Relaxed structures: Cs6ZnSnS6

In Cs6ZnSnS6, one S atom in 12 (site 2 of 4) was replaced by P or Cl. All runs used one cell of 28 atoms, in which the atoms and the lattice relaxed.

P substituting for S (site 2 of 4) in Cs6ZnSnS6 (Cm), 1 in 12, spin-polarized, relaxed in PBEsol (VASP):
28
Lattice="9.1415 0 -0.3076 -2.7107 -6.7948 -7.9173 -2.7107 6.7948 -7.9173" pbc="T T T"
S -2.073 0 -14.683
Zn 0.453 0 -14.738
Cs 4.066 0 -13.449
Cs -1.752 -2.412 -12.058
Cs -1.752 2.412 -12.058
Cs 1.474 0 -11.01
S 4.314 -1.936 -10.401
S 4.314 1.936 -10.401
S -0.319 -4.864 -10.187
S -0.319 4.864 -10.187
Sn 5.29 0 -9.361
P -1.36 0 -9.104
Cs 6.417 -3.488 -8.121
Cs 6.417 3.488 -8.121
Cs 1.912 -3.296 -8.015
Cs 1.912 3.296 -8.015
S 5.097 0 -6.931
Zn -1.417 0 -6.699
S 4 -4.863 -5.932
S 4 4.863 -5.932
S -0.613 -1.929 -5.727
S -0.613 1.929 -5.727
Cs 2.143 0 -5.313
Cs 5.495 -2.384 -4.282
Cs 5.495 2.384 -4.282
Cs -0.511 0 -2.875
S 5.782 0 -1.426
Sn 3.372 0 -1.265

Cl substituting for S (site 2 of 4) in Cs6ZnSnS6 (Cm), 1 in 12, spin-polarized, relaxed in PBEsol (VASP):
28
Lattice="9.1648 0 -0.2281 -2.7867 -6.7691 -7.9833 -2.7867 6.7691 -7.9833" pbc="T T T"
Zn 0.306 0 -14.867
S -2.232 0 -14.797
Cs 3.912 0 -13.58
Cs -1.866 -2.382 -12.114
Cs -1.866 2.382 -12.114
Cs 1.378 0 -11.149
S 4.113 -1.974 -10.434
S 4.113 1.974 -10.434
S -0.427 -4.844 -10.252
S -0.427 4.844 -10.252
Sn 5.204 0 -9.552
Cl -0.86 0 -8.91
Cs 6.373 -3.355 -8.108
Cs 6.373 3.355 -8.108
Cs 1.755 -3.273 -8.049
Cs 1.755 3.273 -8.049
S 5.266 0 -7.068
Zn -1.483 0 -6.446
S 3.923 -4.826 -6.006
S 3.923 4.826 -6.006
S -0.666 -1.955 -5.645
S -0.666 1.955 -5.645
Cs 2.12 0 -5.396
Cs 5.423 -2.374 -4.256
Cs 5.423 2.374 -4.256
Cs -0.51 0 -2.794
S 5.745 0 -1.42
Sn 3.343 0 -1.251
